Relaxed structures: MgZnO2

Films of MgZnO2 with (010) faces were cut to different thicknesses. Each has the bulk's composition, and bare surfaces. Indices refer to the conventional cell of the ordered crystal (C2/m). On the cubic axes of the simpler crystal in which Mg and Zn aren't told apart, (010) is of the type {110}. The in-plane lattice was held at the bulk's, and all atoms relaxed.

The (010) surface of MgZnO2 (C2/m), 4.6 Å film, relaxed in PBE (Quantum ESPRESSO):
24
Lattice="5.2491 0.0004 0 -1.7584 9.9205 0 0 0 16.0388" pbc="T T F"
O 0.718 2.398 6.529
O -0.879 4.96 6.531
O 2.773 7.523 6.529
O 2.625 0 6.578
Zn 4.331 1.201 6.553
Mg 2.7 3.755 6.623
Mg 0.791 6.166 6.623
Zn -0.841 8.72 6.553
O 0 0 8.019
Mg 1.67 1.224 8.019
O 3.316 2.478 8.019
Zn -0.031 3.652 8.019
O 1.745 4.96 8.019
Zn 3.522 6.269 8.019
O 0.175 7.443 8.019
Mg 1.82 8.697 8.019
Mg 2.7 3.755 9.415
Mg 0.791 6.166 9.415
O 2.625 0 9.461
Zn 4.331 1.201 9.486
O 0.718 2.398 9.51
O -0.879 4.96 9.508
O 2.773 7.523 9.51
Zn -0.841 8.72 9.486

The (010) surface of MgZnO2 (C2/m), 6.1 Å film, relaxed in PBE (Quantum ESPRESSO):
32
Lattice="5.2491 0.0004 0 -1.7584 9.9205 0 0 0 17.5582" pbc="T T F"
O -0.879 4.96 6.364
O 0.811 2.377 6.546
O 2.68 7.544 6.546
Mg 2.612 3.677 6.579
Mg 0.878 6.244 6.579
O 2.625 0 6.689
Zn 4.356 1.192 6.711
Zn -0.865 8.729 6.711
Zn -0.044 3.727 7.741
Zn 3.535 6.194 7.741
O 1.745 4.96 7.837
Mg 1.712 1.24 7.994
O 3.405 2.511 7.955
O 0.086 7.41 7.955
Mg 1.778 8.681 7.994
O 0 0 8.136
O -0.879 4.96 9.422
O 0.965 2.45 9.603
Mg 2.658 3.721 9.565
Mg 0.833 6.2 9.565
O 2.526 7.471 9.603
O 2.625 0 9.721
Zn 4.414 1.234 9.817
Zn -0.924 8.687 9.817
Zn 0.014 3.768 10.847
Zn 3.476 6.152 10.847
O 1.745 4.96 10.869
Mg 1.758 1.283 10.979
O 3.559 2.584 11.012
O -0.068 7.337 11.012
Mg 1.733 8.638 10.979
O 0 0 11.194

The (010) surface of MgZnO2 (C2/m), 7.6 Å film, relaxed in PBE (Quantum ESPRESSO):
40
Lattice="5.2491 0.0004 0 -1.7584 9.9205 0 0 0 19.0777" pbc="T T F"
O 0.797 2.419 6.542
O -0.879 4.96 6.506
O 2.694 7.502 6.542
O 2.625 0 6.591
Zn 4.363 1.22 6.597
Mg 2.65 3.722 6.639
Mg 0.84 6.199 6.639
Zn -0.873 8.701 6.597
Zn -0.025 3.696 7.912
Zn 3.516 6.225 7.912
O 0 0 8.02
Mg 1.711 1.218 7.968
O 3.39 2.485 7.999
O 1.745 4.96 7.966
O 0.1 7.436 7.999
Mg 1.78 8.703 7.968
O 2.625 0 9.539
Zn 4.355 1.279 9.539
O 0.871 2.461 9.539
Mg 2.616 3.744 9.539
O -0.879 4.96 9.539
Mg 0.874 6.177 9.539
O 2.62 7.46 9.539
Zn -0.864 8.642 9.539
O 0 0 11.058
Mg 1.711 1.218 11.109
O 3.39 2.485 11.078
O 1.745 4.96 11.112
O 0.1 7.436 11.078
Mg 1.78 8.703 11.109
Zn -0.025 3.696 11.165
Zn 3.516 6.225 11.165
Mg 2.65 3.722 12.439
Mg 0.84 6.199 12.439
O 2.625 0 12.487
Zn 4.363 1.22 12.48
O 0.797 2.419 12.536
O 2.694 7.502 12.536
Zn -0.873 8.701 12.48
O -0.879 4.96 12.572
